Relaxed structures: ZrC

Films of ZrC with (110) faces were cut to different thicknesses. Each has the bulk's composition, and bare surfaces. The in-plane lattice was held at the bulk's, and all atoms relaxed.

The (110) surface of ZrC (Fm-3m), 6.6 Å film, relaxed in PBEsol:
8
Lattice="3.3015 0 0 0 4.669 0 0 0 17.9522" pbc="T T F"
C 1.651 0 6.646
Zr 1.651 2.334 6.63
C 0 2.334 8.029
Zr 0 0 8.068
C 1.651 0 9.924
Zr 1.651 2.334 9.885
Zr 0 0 11.322
C 0 2.334 11.306

The (110) surface of ZrC (Fm-3m), 8.3 Å film, relaxed in PBEsol:
10
Lattice="3.3015 0 0 0 4.669 0 0 0 19.603" pbc="T T F"
C 1.651 0 6.576
Zr 1.651 2.334 6.628
Zr 0 0 8.131
C 0 2.334 8.083
C 1.651 0 9.801
Zr 1.651 2.334 9.801
Zr 0 0 11.472
C 0 2.334 11.52
C 1.651 0 13.027
Zr 1.651 2.334 12.975

The (110) surface of ZrC (Fm-3m), 9.9 Å film, relaxed in PBEsol:
12
Lattice="3.3015 0 0 0 4.669 0 0 0 21.2537" pbc="T T F"
C 1.651 0 6.607
Zr 1.651 2.334 6.639
Zr 0 0 8.113
C 0 2.334 8.062
C 1.651 0 9.841
Zr 1.651 2.334 9.848
Zr 0 0 11.406
C 0 2.334 11.413
Zr 1.651 2.334 13.141
C 1.651 0 13.191
Zr 0 0 14.615
C 0 2.334 14.647

The (110) surface of ZrC (Fm-3m), 11.6 Å film, relaxed in PBEsol:
14
Lattice="3.3015 0 0 0 4.669 0 0 0 22.9045" pbc="T T F"
C 1.651 0 6.58
Zr 1.651 2.334 6.632
Zr 0 0 8.131
C 0 2.334 8.07
C 1.651 0 9.802
Zr 1.651 2.334 9.834
Zr 0 0 11.452
C 0 2.334 11.452
C 1.651 0 13.102
Zr 1.651 2.334 13.07
Zr 0 0 14.773
C 0 2.334 14.835
C 1.651 0 16.325
Zr 1.651 2.334 16.273
